Relaxed structures: RuCoNi2Si8

In RuCoNi2Si8, every Ni atom was replaced by Ti, Pd or Ir. Each began in the structure of RuCoNi2Si8, and the atoms and the lattice relaxed within its symmetry.

RuCoNi2Si8 (P2/m), unstable to distortion according to a learned potential, relaxed in LAK (VASP):
{"group": "P2/m", "cell": {"a": 6.731, "b": 3.813, "c": 6.738, "beta": 110.44}, "sites": [["Co", "1g", 0.5, 0, 0.5], ["Ni", "1a", 0, 0, 0], ["Ni", "1f", 0, 0.5, 0.5], ["Ru", "1e", 0.5, 0.5, 0], ["Si", "2m", 0.1312, 0, 0.3768], ["Si", "2m", 0.3712, 0, 0.1376], ["Si", "2n", 0.1182, 0.5, 0.8731], ["Si", "2n", 0.3775, 0.5, 0.6159]]}

RuCoPd2Si8 (P2/m), relaxed in PBE (VASP):
{"group": "P2/m", "cell": {"a": 6.964, "b": 3.913, "c": 7.068, "beta": 110.29}, "sites": [["Co", "1g", 0.5, 0, 0.5], ["Pd", "1a", 0, 0, 0], ["Pd", "1e", 0.5, 0.5, 0], ["Ru", "1f", 0, 0.5, 0.5], ["Si", "2m", 0.1412, 0, 0.3839], ["Si", "2m", 0.381, 0, 0.1527], ["Si", "2n", 0.1218, 0.5, 0.8622], ["Si", "2n", 0.3791, 0.5, 0.6114]]}

RuCoIr2Si8 (P2/m), relaxed in PBE (VASP):
{"group": "P2/m", "cell": {"a": 6.975, "b": 3.885, "c": 7.017, "beta": 110.78}, "sites": [["Co", "1g", 0.5, 0, 0.5], ["Ir", "1a", 0, 0, 0], ["Ir", "1f", 0, 0.5, 0.5], ["Ru", "1e", 0.5, 0.5, 0], ["Si", "2m", 0.1455, 0, 0.3781], ["Si", "2m", 0.3825, 0, 0.146], ["Si", "2n", 0.1298, 0.5, 0.8722], ["Si", "2n", 0.3868, 0.5, 0.6193]]}

RuCoIr2Si8 (P2/m), relaxed in LAK (VASP):
{"group": "P2/m", "cell": {"a": 6.952, "b": 3.852, "c": 7.012, "beta": 111.25}, "sites": [["Co", "1g", 0.5, 0, 0.5], ["Ir", "1a", 0, 0, 0], ["Ir", "1f", 0, 0.5, 0.5], ["Ru", "1e", 0.5, 0.5, 0], ["Si", "2m", 0.1444, 0, 0.3769], ["Si", "2m", 0.3812, 0, 0.1475], ["Si", "2n", 0.1279, 0.5, 0.8714], ["Si", "2n", 0.387, 0.5, 0.6189]]}

RuCoIr2Si8 (P2/m), held on the lattice of RuCoNi2Si8, relaxed in PBE (VASP):
{"group": "P2/m", "cell": {"a": 6.752, "b": 3.828, "c": 6.766, "beta": 110.32}, "sites": [["Co", "1g", 0.5, 0, 0.5], ["Ir", "1a", 0, 0, 0], ["Ir", "1f", 0, 0.5, 0.5], ["Ru", "1e", 0.5, 0.5, 0], ["Si", "2m", 0.1461, 0, 0.381], ["Si", "2m", 0.3844, 0, 0.1444], ["Si", "2n", 0.13, 0.5, 0.8745], ["Si", "2n", 0.3875, 0.5, 0.618]]}
